Relaxed structures: LaTl

One point defect at a time was put into LaTl: La vacancy; B interstitial. The perfect cell has 32 atoms. Its lattice was held, and the atoms relaxed.

LaTl (Pm-3m), relaxed in r2SCAN:
{"group": "Pm-3m", "cell": {"a": 3.978}, "sites": [["La", "1a", 0, 0, 0], ["Tl", "1b", 0.5, 0.5, 0.5]]}

A neutral La vacancy in LaTl (Pm-3m), 32-atom cell, relaxed in r2SCAN:
{"group": "Fm-3m", "cell": {"a": 15.912}, "sites": [["La", "4b", 0, 0, 0.5], ["La", "8c", 0.25, 0.25, 0.25], ["La", "24d", 0, 0.25, 0.25], ["La", "24e", 0, 0, 0.2384], ["Tl", "32f", 0.1239, 0.1239, 0.3761], ["Tl", "32f", 0.1245, 0.1245, 0.1245]]}

A neutral La vacancy in LaTl (Pm-3m), 32-atom cell, relaxed in PBEsol:
{"group": "Fm-3m", "cell": {"a": 15.679}, "sites": [["La", "4b", 0, 0, 0.5], ["La", "8c", 0.25, 0.25, 0.25], ["La", "24d", 0, 0.25, 0.25], ["La", "24e", 0, 0, 0.2411], ["Tl", "32f", 0.1234, 0.1234, 0.1234], ["Tl", "32f", 0.124, 0.124, 0.376]]}

A neutral B interstitial in LaTl (Pm-3m), 32-atom cell, relaxed in r2SCAN:
{"group": "Fmm2", "cell": {"a": 15.912, "b": 15.912, "c": 15.912}, "sites": [["B", "4a", 0, 0, 0.7481], ["La", "8c", 0, 0.1186, 0.6297], ["La", "8c", 0, 0.1186, 0.8665], ["La", "8c", 0, 0.1292, 0.1194], ["La", "8c", 0, 0.1292, 0.3769], ["La", "16e", 0.2485, 0.1257, 0.3741], ["La", "16e", 0.2485, 0.1256, 0.1221], ["Tl", "8d", 0.1142, 0, 0.2482], ["Tl", "8d", 0.1259, 0, 0.4988], ["Tl", "8d", 0.1259, 0, 0.9973], ["Tl", "8d", 0.1442, 0, 0.7481], ["Tl", "16e", 0.1242, 0.25, 0.9981], ["Tl", "16e", 0.1268, 0.2489, 0.7481]]}
